BaSrCaRuO6 (F-43m)

BaSrCaRuO6 was derived from Ba2CaRuO6 (Fm-3m) by replacing 50% of the Ba by Sr in an ordered pattern.

How was it computed?
We optimised the atoms and lattice with plane-wave r2SCAN in our DFT code, keeping the symmetry. For comparison we relaxed it with the hybrid HSE06 (our DFT code) and PBEsol (our DFT code).

Computing times, on virtual CPUs of a shared AMD EPYC server
Method | k-points | One run
r2SCAN (our DFT code) | 7×7×7 | 66 s on 1 CPU
PBEsol (our DFT code) | 7×7×7 | 41 s on 1 CPU
r2SCAN+D3(BJ) (our DFT code) | 7×7×7 | 44 s on 1 CPU
OFR2 (VASP) | 7×7×7 | not given
HSE06 (our DFT code) | 7×7×7 | 88 s on 12 CPUs
HSEsol (our DFT code) | 7×7×7 | 56 s on 8 CPUs
PBEsol+DMFT (w2dynamics) | 10×10×10 | not given
One run is the wall time to compute the 10-atom cell from scratch, at fixed geometry with those k-points, plus any analysis of its bands, orbitals and charges, which differs between methods. DMFT's k-points and times are for primitive cells, which can have fewer atoms, and one run covers its bands and all the iterations of its loop.

A machine-learned potential finds that this structure, once disturbed, distorts and gains at least 14 meV per atom. r2SCAN tends to overstate a metal's moments. HSE06 tends to make a metal's bands too wide and its moments too large, so a GGA is often nearer to measurement. Bulk BaSrCaRuO6 was computed with parallel spins. At its relaxed geometry under PBEsol, the lower of two antiparallel starts ends about 20 meV per magnetic atom lower, so the moment, gap and stability given are not the ground state's.

Where are the atoms?
{"space_group": "F-43m (No. 216)", "abc_angstrom": [8.272, 8.272, 8.272], "angles": [90, 90, 90], "sites": [["O", "24f", 0, 0, 0.2697], ["Ca", "4a", 0, 0, 0], ["Ru", "4b", 0, 0, 0.5], ["Sr", "4d", 0.25, 0.25, 0.75], ["Ba", "4c", 0.25, 0.25, 0.25]]}

What does the calculation predict?
Property | Method and value
Formation energy (eV/atom) | r2SCAN gives −2.395, HSE06 gives −2.119, PBEsol gives −2.249
Spin moment per atom (μB) | r2SCAN gives 0.20, HSE06 gives 0.20, PBEsol gives 0.19
Volume per atom (Å³) | r2SCAN gives 14.15, HSE06 gives 14.06, PBEsol gives 13.88
Bulk modulus (GPa) | r2SCAN gives 125

It has no band gap in r2SCAN, and the states at the Fermi level are mainly O p and Ru d. It has none in HSE06 or HSEsol either. Local-orbital LDA in the program SIESTA disagrees on the spin moment per atom, giving 0.00 μB. Dynamical mean-field theory (PBEsol+DMFT in w2dynamics; U = 4.8 eV and J = 0.62 eV on Ru d; a static U of 8 eV on O p) describes the paramagnet at 600 K. Such results depend on U and J, and some true Mott insulators stay metals. The paramagnet is a metal whose quasiparticles are damped, so its mass enhancement is rough. It has a mass enhancement of 2.2 and unscreened d moments of up to 1.4 μB.

What is known of its stability?
At 0 K, PBEsol finds it unstable in this magnetic order.